Monoclinic Ti3HfSSe7 from first principles

This crystal was built from Sn3PtSSe7 (Cm; itself made from SnSe2 by substitution) by replacing Pt by Hf, then replacing Sn by Ti.

How was it computed?
r2SCAN+rVV10: meta-GGA DFT (our DFT code), gave the structure
rVV10: plane-wave DFT (our DFT code), relaxed for itself

Computing times, on virtual CPUs of a shared AMD EPYC server
Method | k-points | One run
r2SCAN+rVV10 (our DFT code) | 8×5×8 | 3.5 min on 2 CPUs
r2SCAN+rVV10 (VASP) | 8×5×8 | not given
rVV10 (our DFT code) | 8×5×8 | 2.5 min on 2 CPUs
r2SCAN+rVV10 (our DFT code, second run) | 8×5×8 | 1.8 min on 2 CPUs
HISS (our DFT code) | 4×3×4 | 72 s on 4 CPUs
HSE06 (our DFT code) | 8×5×8 | 1.9 min on 16 CPUs
One run is the wall time to compute the 12-atom cell from scratch, at fixed geometry with those k-points, plus any analysis of its bands, orbitals and charges, which differs between methods.

The formation energy's elemental references include the S8 molecule. The density of states is a broadened average over interpolated bands, and can be 20% or more from the value at the Fermi level itself.

What does the calculation predict?
Property | Method and value
Formation energy (eV/atom) | r2SCAN+rVV10 gives −1.399, rVV10 gives −1.172
Volume per atom (Å³) | r2SCAN+rVV10 gives 22.52, rVV10 gives 22.97
Density of states within 0.4 eV of E_F (states/eV per atom) | r2SCAN+rVV10 gives 0.25, rVV10 gives 0.34

It has no band gap in r2SCAN+rVV10, and the states at the Fermi level are mainly Ti d and Se p.

Where are the atoms?
{"space_group": "Cm (No. 8)", "abc_angstrom": [25.072, 3.586, 6.202], "angles": [90, 104.19, 90], "sites": [["S", "2a", 0.4402, 0, 0.1184], ["Se", "2a", 0.3125, 0, 0.6444], ["Se", "2a", 0.9349, 0, 0.5922], ["Se", "2a", 0.8125, 0, 0.1439], ["Se", "2a", 0.5633, 0, 0.8876], ["Se", "2a", 0.1886, 0, 0.8547], ["Se", "2a", 0.0627, 0, 0.4057], ["Se", "2a", 0.6884, 0, 0.3546], ["Ti", "2a", 0.4989, 0, 0.4983], ["Ti", "2a", 0.2505, 0, 0.2493], ["Ti", "2a", 0.7505, 0, 0.7494], ["Hf", "2a", 0.9969, 0, 0.0016]]}